Relaxed structures: Pb2TiNbO6

In Pb2TiNbO6, one Pb atom in 8 was replaced by Sn, Sb or Bi. All runs used one cell of 40 atoms, in which the atoms and the lattice relaxed.

Pb2TiNbO6 (P4/mmm), relaxed in r2SCAN+SOC:
{"group": "P4/mmm", "cell": {"a": 4.003, "c": 7.993}, "sites": [["Nb", "1d", 0.5, 0.5, 0.5], ["O", "2e", 0, 0.5, 0.5], ["O", "2f", 0, 0.5, 0], ["O", "2h", 0.5, 0.5, 0.2478], ["Pb", "2g", 0, 0, 0.2308], ["Ti", "1c", 0.5, 0.5, 0]]}

Sn substituting for Pb in Pb2TiNbO6 (P4/mmm), 1 in 8, relaxed in r2SCAN:
{"group": "I4mm", "cell": {"a": 8.018, "c": 15.991}, "sites": [["Nb", "8c", 0.2488, 0.2488, 0.2505], ["O", "8c", 0.2427, 0.2427, 0.8737], ["O", "8c", 0.2485, 0.2485, 0.6219], ["O", "8d", 0, 0.2441, 0.4928], ["O", "8d", 0, 0.2491, 0.7445], ["O", "8d", 0, 0.2521, 0.9993], ["O", "8d", 0, 0.253, 0.2448], ["Pb", "2a", 0, 0, 0.1234], ["Pb", "2a", 0, 0, 0.6322], ["Pb", "2a", 0, 0, 0.887], ["Pb", "4b", 0, 0.5, 0.127], ["Pb", "4b", 0, 0.5, 0.3914], ["Sn", "2a", 0, 0, 0.4098], ["Ti", "8c", 0.2481, 0.2481, 0.0001]]}

Sn substituting for Pb in Pb2TiNbO6 (P4/mmm), 1 in 8, relaxed in PBEsol:
{"group": "I4mm", "cell": {"a": 7.978, "c": 15.906}, "sites": [["Nb", "8c", 0.2488, 0.2488, 0.2501], ["O", "8c", 0.244, 0.244, 0.8748], ["O", "8c", 0.2476, 0.2476, 0.6224], ["O", "8d", 0, 0.2454, 0.4941], ["O", "8d", 0, 0.2492, 0.7465], ["O", "8d", 0, 0.2515, 0.0006], ["O", "8d", 0, 0.2526, 0.2462], ["Pb", "2a", 0, 0, 0.1191], ["Pb", "2a", 0, 0, 0.6292], ["Pb", "2a", 0, 0, 0.8841], ["Pb", "4b", 0, 0.5, 0.1234], ["Pb", "4b", 0, 0.5, 0.3886], ["Sn", "2a", 0, 0, 0.4062], ["Ti", "8c", 0.2485, 0.2485, 0.9997]]}

Sn substituting for Pb in Pb2TiNbO6 (P4/mmm), 1 in 8, relaxed in r2SCAN+SOC:
{"group": "I4mm", "cell": {"a": 8.023, "c": 15.993}, "sites": [["Nb", "8c", 0.2489, 0.2489, 0.2508], ["O", "8c", 0.2434, 0.2434, 0.8732], ["O", "8c", 0.249, 0.249, 0.6216], ["O", "8d", 0, 0.244, 0.4924], ["O", "8d", 0, 0.2494, 0.7436], ["O", "8d", 0, 0.2521, 0.9982], ["O", "8d", 0, 0.2524, 0.2441], ["Pb", "2a", 0, 0, 0.1257], ["Pb", "2a", 0, 0, 0.6334], ["Pb", "2a", 0, 0, 0.89], ["Pb", "4b", 0, 0.5, 0.1289], ["Pb", "4b", 0, 0.5, 0.3936], ["Sn", "2a", 0, 0, 0.4099], ["Ti", "8c", 0.2483, 0.2483, 0.0003]]}

Sb substituting for Pb in Pb2TiNbO6 (P4/mmm), 1 in 8, relaxed in r2SCAN:
{"group": "I4mm", "cell": {"a": 8.04, "c": 15.998}, "sites": [["Nb", "8c", 0.2486, 0.2486, 0.2503], ["O", "8c", 0.2399, 0.2399, 0.8737], ["O", "8c", 0.2484, 0.2484, 0.6214], ["O", "8d", 0, 0.2315, 0.4885], ["O", "8d", 0, 0.2499, 0.7445], ["O", "8d", 0, 0.2527, 0.2452], ["O", "8d", 0, 0.2553, 0.9997], ["Pb", "2a", 0, 0, 0.1281], ["Pb", "2a", 0, 0, 0.6356], ["Pb", "2a", 0, 0, 0.8835], ["Pb", "4b", 0, 0.5, 0.1301], ["Pb", "4b", 0, 0.5, 0.389], ["Sb", "2a", 0, 0, 0.4223], ["Ti", "8c", 0.2438, 0.2438, 0.9996]]}

Sb substituting for Pb in Pb2TiNbO6 (P4/mmm), 1 in 8, relaxed in PBEsol:
{"group": "I4mm", "cell": {"a": 8.001, "c": 15.909}, "sites": [["Nb", "8c", 0.2486, 0.2486, 0.2501], ["O", "8c", 0.241, 0.241, 0.8744], ["O", "8c", 0.2472, 0.2472, 0.6217], ["O", "8d", 0, 0.2331, 0.4893], ["O", "8d", 0, 0.2503, 0.746], ["O", "8d", 0, 0.2525, 0.2457], ["O", "8d", 0, 0.2542, 0.0008], ["Pb", "2a", 0, 0, 0.1249], ["Pb", "2a", 0, 0, 0.6334], ["Pb", "2a", 0, 0, 0.8815], ["Pb", "4b", 0, 0.5, 0.1282], ["Pb", "4b", 0, 0.5, 0.387], ["Sb", "2a", 0, 0, 0.4204], ["Ti", "8c", 0.2442, 0.2442, 0.9994]]}

Sb substituting for Pb in Pb2TiNbO6 (P4/mmm), 1 in 8, relaxed in r2SCAN+SOC:
{"group": "I4mm", "cell": {"a": 8.048, "c": 15.98}, "sites": [["Nb", "8c", 0.2485, 0.2485, 0.2506], ["O", "8c", 0.2407, 0.2407, 0.8733], ["O", "8c", 0.2489, 0.2489, 0.6212], ["O", "8d", 0, 0.2317, 0.4884], ["O", "8d", 0, 0.2503, 0.7439], ["O", "8d", 0, 0.2521, 0.245], ["O", "8d", 0, 0.2546, 0.9989], ["Pb", "2a", 0, 0, 0.1286], ["Pb", "2a", 0, 0, 0.6366], ["Pb", "2a", 0, 0, 0.8853], ["Pb", "4b", 0, 0.5, 0.1307], ["Pb", "4b", 0, 0.5, 0.3904], ["Sb", "2a", 0, 0, 0.4225], ["Ti", "8c", 0.2438, 0.2438, 0.9999]]}

Bi substituting for Pb in Pb2TiNbO6 (P4/mmm), 1 in 8, relaxed in r2SCAN:
{"group": "I4mm", "cell": {"a": 8.038, "c": 15.998}, "sites": [["Bi", "2a", 0, 0, 0.4123], ["Nb", "8c", 0.2489, 0.2489, 0.25], ["O", "8c", 0.2458, 0.2458, 0.874], ["O", "8c", 0.2489, 0.2489, 0.6216], ["O", "8d", 0, 0.2393, 0.491], ["O", "8d", 0, 0.25, 0.7451], ["O", "8d", 0, 0.2511, 0.2457], ["O", "8d", 0, 0.2523, 0.9985], ["Pb", "2a", 0, 0, 0.1258], ["Pb", "2a", 0, 0, 0.6335], ["Pb", "2a", 0, 0, 0.8869], ["Pb", "4b", 0, 0.5, 0.1291], ["Pb", "4b", 0, 0.5, 0.3903], ["Ti", "8c", 0.2455, 0.2455, 0.9998]]}

Bi substituting for Pb in Pb2TiNbO6 (P4/mmm), 1 in 8, relaxed in PBEsol:
{"group": "I4mm", "cell": {"a": 7.996, "c": 15.915}, "sites": [["Bi", "2a", 0, 0, 0.41], ["Nb", "8c", 0.2489, 0.2489, 0.2498], ["O", "8c", 0.2469, 0.2469, 0.8747], ["O", "8c", 0.2479, 0.2479, 0.622], ["O", "8d", 0, 0.2402, 0.492], ["O", "8d", 0, 0.25, 0.7469], ["O", "8d", 0, 0.251, 0.2464], ["O", "8d", 0, 0.2519, 0.9996], ["Pb", "2a", 0, 0, 0.1227], ["Pb", "2a", 0, 0, 0.6306], ["Pb", "2a", 0, 0, 0.8842], ["Pb", "4b", 0, 0.5, 0.1261], ["Pb", "4b", 0, 0.5, 0.3878], ["Ti", "8c", 0.2459, 0.2459, 0.9997]]}
